Trigonal SrCa2Ga9 from first principles

SrCa2Ga9 was built from SrCa2Zn9 (R-3m) by replacing Zn by Ga.

PBEsol: plane-wave DFT, gave the structure
HSE06: hybrid DFT, relaxed for itself
PET-OMat-S: machine-learned potential, relaxed for itself

Computing times, on virtual CPUs of a shared AMD EPYC server
Method | k-points | One run
PBEsol | 7×7×7 | 72 s on 1 CPU
r2SCAN | 7×7×7 | 72 s on 1 CPU
HSE06 | 7×7×7 | 47 s on 16 CPUs
PET-OMat-S | n/a | under 1 s on 1 CPU
One run is the wall time to compute the 12-atom cell from scratch, at fixed geometry with those k-points, plus any analysis of its bands, orbitals and charges, which differs between methods.

PBEsol: This metal's shear constants change too much with the k-mesh or smearing to give. HSE06 tends to make a metal's bands too wide and its moments too large, so a GGA is often nearer to measurement. The density of states is a broadened average over interpolated bands, and can be 20% or more from the value at the Fermi level itself.

{"space_group": "R-3m (No. 166, hexagonal axes)", "abc_angstrom": [5.634, 5.634, 26.331], "angles": [90, 90, 120], "sites": [["Ca", "6c", 0, 0, 0.1415], ["Ga", "3b", 0, 0, 0.5], ["Ga", "6c", 0, 0, 0.3386], ["Ga", "18h", 0.5059, 0.0118, 0.0847], ["Sr", "3a", 0, 0, 0]]}

Method | Formation energy (eV/atom) | Volume per atom (Å³) | Bulk modulus (GPa) | Density of states within 0.4 eV of E_F (states/eV per atom)
PBEsol | −0.382 | 20.11 | 53 | 0.42
HSE06 | −0.343 | 21.03 | n/a | 0.37
PET-OMat-S | −0.361 | 21.57 | n/a | n/a

It has no band gap in PBEsol. It has none in HSE06 either.

At 0 K, PET-OMat-S finds almost no stiffness against one strain.